Relaxed structures: PdGa3Sn

Films of PdGa3Sn with (010) faces were cut to different thicknesses. Each has the bulk's composition, and bare surfaces. Indices refer to the conventional cell of the ordered crystal (P21/m). The in-plane lattice was held at the bulk's, and all atoms relaxed.

PdGa3Sn (P21/m), relaxed in PBEsol:
{"group": "P2_1/m", "cell": {"a": 6.396, "b": 3.894, "c": 7.906, "beta": 111.57}, "sites": [["Ga", "2e", 0.1477, 0.75, 0.9843], ["Ga", "2e", 0.1639, 0.75, 0.6035], ["Ga", "2e", 0.4208, 0.25, 0.8482], ["Pd", "2e", 0.0013, 0.75, 0.2505], ["Sn", "2e", 0.3461, 0.25, 0.3501]]}

The (010) surface of PdGa3Sn (P21/m), 3.9 Å film, relaxed in r2SCAN:
10
Lattice="7.9972 -0.0013 0 -2.3779 5.9049 0 0 0 14.9465" pbc="T T F"
Sn 2.464 2.358 6.037
Ga 1.955 5.038 6.294
Ga 5.205 2.213 6.767
Pd -0.341 5.748 7.054
Ga 5.512 4.571 7.363
Ga 0.108 1.332 7.584
Pd 5.96 0.155 7.893
Ga 0.414 3.691 8.18
Ga 3.664 0.865 8.653
Sn 3.155 3.546 8.91

The (010) surface of PdGa3Sn (P21/m), 3.9 Å film, relaxed in PBEsol:
10
Lattice="7.9074 -0.0009 0 -2.3509 5.9479 0 0 0 14.9465" pbc="T T F"
Sn 2.456 2.391 6.046
Ga 1.944 5.087 6.263
Ga 5.193 2.193 6.79
Pd -0.342 5.834 7.029
Ga 5.465 4.58 7.358
Ga 0.091 1.367 7.588
Pd 5.898 0.113 7.918
Ga 0.363 3.754 8.157
Ga 3.612 0.86 8.683
Sn 3.1 3.556 8.9

The (010) surface of PdGa3Sn (P21/m), 5.8 Å film, relaxed in r2SCAN:
15
Lattice="7.9972 -0.0013 0 -2.3779 5.9049 0 0 0 16.893" pbc="T T F"
Ga 1.038 5.154 6.385
Ga -1.948 4.918 6.51
Ga 6.031 2.325 6.568
Sn 1.87 2.339 6.754
Pd 3.587 5.761 6.757
Pd 1.937 0.059 8.446
Ga 4.355 0.873 8.446
Ga 7.561 0.882 8.446
Ga -0.2 3.46 8.446
Sn 3.949 3.645 8.446
Sn 1.87 2.339 10.139
Pd 3.587 5.761 10.136
Ga 6.031 2.325 10.325
Ga -1.948 4.918 10.382
Ga 1.038 5.154 10.508

The (010) surface of PdGa3Sn (P21/m), 5.8 Å film, relaxed in PBEsol:
15
Lattice="7.9074 -0.0009 0 -2.3509 5.9479 0 0 0 16.893" pbc="T T F"
Ga 1.092 5.11 6.44
Ga 5.953 2.371 6.544
Ga -1.946 4.983 6.494
Sn 1.849 2.252 6.76
Pd 3.542 5.855 6.779
Pd 1.92 0.019 8.446
Ga 7.484 0.927 8.446
Ga 4.283 0.96 8.446
Ga -0.214 3.488 8.446
Sn 3.871 3.739 8.446
Sn 1.849 2.252 10.133
Pd 3.542 5.855 10.114
Ga 5.953 2.371 10.349
Ga -1.946 4.983 10.399
Ga 1.092 5.11 10.453

The (010) surface of PdGa3Sn (P21/m), 7.8 Å film, relaxed in r2SCAN:
20
Lattice="7.9972 -0.0013 0 -2.3779 5.9049 0 0 0 18.8395" pbc="T T F"
Ga 1.398 5.352 6.321
Sn 1.971 1.619 6.517
Ga 6.163 2.62 6.662
Ga -1.966 5.143 6.806
Pd 6.065 0.244 7
Ga 0.33 3.628 7.941
Sn 3.593 3.801 8.181
Ga 4.244 1.204 8.507
Ga -0.236 1.28 8.694
Pd -0.374 5.884 8.844
Pd 5.993 0.02 9.996
Ga 5.855 4.624 10.145
Ga 1.375 4.7 10.333
Sn 2.026 2.103 10.658
Ga 5.289 2.276 10.899
Pd -0.445 5.66 11.84
Ga 7.585 0.761 12.034
Ga -0.543 3.284 12.178
Sn 3.649 4.284 12.322
Ga 4.221 0.551 12.519

The (010) surface of PdGa3Sn (P21/m), 7.8 Å film, relaxed in PBEsol:
20
Lattice="7.9074 -0.0009 0 -2.3509 5.9479 0 0 0 18.8395" pbc="T T F"
Ga 1.345 5.383 6.351
Sn 1.897 1.66 6.544
Ga 6.123 2.61 6.694
Ga -1.917 5.153 6.833
Pd 6.017 0.221 7.01
Ga 0.309 3.666 8.051
Sn 3.533 3.817 8.18
Ga 4.213 1.205 8.483
Ga -0.255 1.302 8.753
Pd 1.987 0.025 8.851
Pd 3.569 5.922 9.989
Ga 5.811 4.645 10.086
Ga 1.343 4.742 10.357
Sn 2.024 2.13 10.66
Ga 5.247 2.281 10.789
Pd -0.46 5.726 11.83
Ga 7.474 0.794 12.006
Ga -0.566 3.337 12.146
Sn 3.659 4.287 12.295
Ga 4.212 0.564 12.488
